Relaxed structures: BiSnPS6

In BiSnPS6, every Bi atom was replaced by As, In or Sb. Each began in the structure of BiSnPS6, and the atoms and the lattice relaxed within its symmetry.

BiSnPS6 (R3), relaxed in r2SCAN (VASP):
{"group": "R3", "cell": {"a": 6.277, "c": 17.848}, "sites": [["Bi", "3a", 0, 0, 0.8391], ["P", "3a", 0, 0, 0.6433], ["S", "9b", 0.0246, 0.3046, 0.7186], ["S", "9b", 0.0868, 0.7348, 0.2342], ["Sn", "3a", 0, 0, 0.3251]]}

BiSnPS6 (R3), relaxed in PBEsol (VASP):
{"group": "R3", "cell": {"a": 6.247, "c": 17.216}, "sites": [["Bi", "3a", 0, 0, 0.1563], ["P", "3a", 0, 0, 0.3578], ["S", "9b", 0.0169, 0.5871, 0.1029], ["S", "9b", 0.0587, 0.358, 0.9462], ["Sn", "3a", 0, 0, 0.6727]]}

AsSnPS6 (R3), relaxed in PBEsol (VASP):
{"group": "R3", "cell": {"a": 6.172, "c": 16.208}, "sites": [["As", "3a", 0, 0, 0.1657], ["P", "3a", 0, 0, 0.3596], ["S", "9b", 0.0177, 0.6105, 0.1066], ["S", "9b", 0.0624, 0.3617, 0.9386], ["Sn", "3a", 0, 0, 0.6729]]}

InSnPS6 (R3), relaxed in PBEsol (VASP):
{"group": "R3", "cell": {"a": 6.124, "c": 16.833}, "sites": [["In", "3a", 0, 0, 0.8445], ["P", "3a", 0, 0, 0.6438], ["S", "9b", 0.0263, 0.3897, 0.3893], ["S", "9b", 0.0695, 0.7182, 0.2275], ["Sn", "3a", 0, 0, 0.3272]]}

SbSnPS6 (R3), relaxed in r2SCAN (VASP):
{"group": "R3", "cell": {"a": 6.286, "c": 17.213}, "sites": [["P", "3a", 0, 0, 0.3584], ["S", "9b", 0.0188, 0.598, 0.1014], ["S", "9b", 0.0563, 0.363, 0.9443], ["Sb", "3a", 0, 0, 0.1637], ["Sn", "3a", 0, 0, 0.6747]]}

SbSnPS6 (R3), relaxed in PBEsol (VASP):
{"group": "R3", "cell": {"a": 6.257, "c": 16.454}, "sites": [["P", "3a", 0, 0, 0.3593], ["S", "9b", 0.0171, 0.5864, 0.1068], ["S", "9b", 0.0623, 0.3601, 0.942], ["Sb", "3a", 0, 0, 0.1561], ["Sn", "3a", 0, 0, 0.6722]]}

InSnPS6 (R3), held on the lattice of BiSnPS6, relaxed in r2SCAN (VASP):
{"group": "R3", "cell": {"a": 6.277, "c": 17.848}, "sites": [["In", "3a", 0, 0, 0.1591], ["P", "3a", 0, 0, 0.3532], ["S", "9b", 0.0213, 0.6276, 0.1011], ["S", "9b", 0.0511, 0.3756, 0.9466], ["Sn", "3a", 0, 0, 0.6787]]}

InSnPS6 (R3), held on the lattice of BiSnPS6, relaxed in PBEsol (VASP):
{"group": "R3", "cell": {"a": 6.248, "c": 17.208}, "sites": [["In", "3a", 0, 0, 0.8433], ["P", "3a", 0, 0, 0.645], ["S", "9b", 0.0179, 0.2962, 0.7217], ["S", "9b", 0.0662, 0.7117, 0.2294], ["Sn", "3a", 0, 0, 0.3243]]}
